Relaxed structures: Mg2CdZnO4

In Mg2CdZnO4, every Mg atom was replaced by Ca, Mn, Cu or Hg. Each began in the structure of Mg2CdZnO4, and the atoms and the lattice relaxed within its symmetry.

Mg2CdZnO4 (I-42m), relaxed in PBEsol:
{"group": "I-42m", "cell": {"a": 4.718, "c": 9.192}, "sites": [["Cd", "2a", 0, 0, 0], ["Mg", "4d", 0, 0.5, 0.25], ["O", "8i", 0.2308, 0.2308, 0.6344], ["Zn", "2b", 0, 0, 0.5]]}

Mg2CdZnO4 (I-42m), relaxed in PBE0:
{"group": "I-42m", "cell": {"a": 4.71, "c": 9.254}, "sites": [["Cd", "2a", 0, 0, 0], ["Mg", "4d", 0, 0.5, 0.25], ["O", "8i", 0.2315, 0.2315, 0.6348], ["Zn", "2b", 0, 0, 0.5]]}

Ca2CdZnO4 (I-42m), relaxed in HSE06:
{"group": "I-42m", "cell": {"a": 5.142, "c": 9.418}, "sites": [["Ca", "4d", 0, 0.5, 0.25], ["Cd", "2a", 0, 0, 0], ["O", "8i", 0.233, 0.233, 0.6143], ["Zn", "2b", 0, 0, 0.5]]}

Mn2CdZnO4 (I-42m), spin-polarized, not the ground state, relaxed in r2SCAN:
{"group": "I-42m", "cell": {"a": 4.821, "c": 9.332}, "sites": [["Cd", "2a", 0, 0, 0], ["Mn", "4d", 0, 0.5, 0.25], ["O", "8i", 0.2299, 0.2299, 0.6289], ["Zn", "2b", 0, 0, 0.5]]}

Mn2CdZnO4 (I-42m), spin-polarized, not the ground state, relaxed in HSE06:
{"group": "I-42m", "cell": {"a": 4.834, "c": 9.385}, "sites": [["Cd", "2a", 0, 0, 0], ["Mn", "4d", 0, 0.5, 0.25], ["O", "8i", 0.2314, 0.2314, 0.6278], ["Zn", "2b", 0, 0, 0.5]]}

Cu2CdZnO4 (I-42m), relaxed in r2SCAN:
{"group": "I-42m", "cell": {"a": 5.335, "c": 6.197}, "sites": [["Cd", "2a", 0, 0, 0], ["Cu", "4d", 0, 0.5, 0.25], ["O", "8i", 0.1971, 0.1971, 0.7131], ["Zn", "2b", 0, 0, 0.5]]}

Cu2CdZnO4 (I-42m), relaxed in HSE06:
{"group": "I-42m", "cell": {"a": 5.352, "c": 6.209}, "sites": [["Cd", "2a", 0, 0, 0], ["Cu", "4d", 0, 0.5, 0.25], ["O", "8i", 0.1956, 0.1956, 0.7172], ["Zn", "2b", 0, 0, 0.5]]}

Hg2CdZnO4 (I-42m), relaxed in r2SCAN:
{"group": "I-42m", "cell": {"a": 4.951, "c": 10.216}, "sites": [["Cd", "2a", 0, 0, 0], ["Hg", "4d", 0, 0.5, 0.25], ["O", "8i", 0.2299, 0.2299, 0.6098], ["Zn", "2b", 0, 0, 0.5]]}

Hg2CdZnO4 (I-42m), relaxed in PBE0:
{"group": "I-42m", "cell": {"a": 4.986, "c": 10.088}, "sites": [["Cd", "2a", 0, 0, 0], ["Hg", "4d", 0, 0.5, 0.25], ["O", "8i", 0.2316, 0.2316, 0.6113], ["Zn", "2b", 0, 0, 0.5]]}

Hg2CdZnO4 (I-42m), relaxed in HSE06:
{"group": "I-42m", "cell": {"a": 4.981, "c": 10.114}, "sites": [["Cd", "2a", 0, 0, 0], ["Hg", "4d", 0, 0.5, 0.25], ["O", "8i", 0.2316, 0.2316, 0.6114], ["Zn", "2b", 0, 0, 0.5]]}

Mn2CdZnO4 (I-42m), held on the lattice of Mg2CdZnO4, spin-polarized, relaxed in PBEsol:
{"group": "I-42m", "cell": {"a": 4.718, "c": 9.192}, "sites": [["Cd", "2a", 0, 0, 0], ["Mn", "4d", 0, 0.5, 0.25], ["O", "8i", 0.2294, 0.2294, 0.6312], ["Zn", "2b", 0, 0, 0.5]]}

Mn2CdZnO4 (I-42m), held on the lattice of Mg2CdZnO4, spin-polarized, relaxed in r2SCAN:
{"group": "I-42m", "cell": {"a": 4.708, "c": 9.239}, "sites": [["Cd", "2a", 0, 0, 0], ["Mn", "4d", 0, 0.5, 0.25], ["O", "8i", 0.2294, 0.2294, 0.6291], ["Zn", "2b", 0, 0, 0.5]]}

Mn2CdZnO4 (I-42m), held on the lattice of Mg2CdZnO4, spin-polarized, relaxed in HSE06:
{"group": "I-42m", "cell": {"a": 4.711, "c": 9.259}, "sites": [["Cd", "2a", 0, 0, 0], ["Mn", "4d", 0, 0.5, 0.25], ["O", "8i", 0.2308, 0.2308, 0.6279], ["Zn", "2b", 0, 0, 0.5]]}
